Trigonal VTa3NbC5 from first principles

This crystal was modelled from ZrTa3NbC5 (R3m; itself made from TaC by substitution) by replacing Zr by V.

Structure relaxed by PBEsol in the program Quantum ESPRESSO. Relaxed separately: the machine-learned potential PET-MAD-S 1.6.

Computing times, on virtual CPUs of a shared server
Method | k-points | One run
PBEsol (Quantum ESPRESSO) | 11×11×11 | 4.9 min on 8 CPUs
r2SCAN (VASP) | 11×11×11 | not given
PET-MAD-S 1.6 | n/a | under 1 s on 1 CPU
One run is the wall time to compute the 10-atom cell from scratch, at fixed geometry with those k-points, plus any analysis of its bands, orbitals and charges, which differs between methods.

The density of states is a broadened average over interpolated bands, and can be 20% or more from the value at the Fermi level itself. The formation energy's elemental references include diamond-cubic C.

The crystal is trigonal (R3m). Its primitive cell in extended XYZ format, in Å:
10
Lattice="-1.5536 0 -2.6909 -1.5536 0 2.6909 1.5536 12.5958 0.897" pbc="T T T"
C -1.554 1.26 0.897
C 0 3.835 0
C 0 6.43 1.794
C -1.554 8.702 0.897
C 0 11.266 0
V 0 7.553 0
Nb -1.554 5.148 0.897
Ta -1.554 12.572 0.897
Ta -1.554 2.543 -0.897
Ta 0 9.968 1.794

Property | Method and value
Formation energy (eV/atom) | PBEsol gives −0.619, PET-MAD-S 1.6 gives −0.687
Volume per atom (Å³) | PBEsol gives 10.53, PET-MAD-S 1.6 gives 10.73
Bulk modulus (GPa) | PET-MAD-S 1.6 gives 240
Density of states at E_F (states/eV per atom) | PBEsol gives 0.39

It has no band gap in PBEsol, and the states at the Fermi level are mainly Ta d and V d.

At 0 K, PET-MAD-S 1.6 finds no imaginary vibration in a supercell of 40 atoms.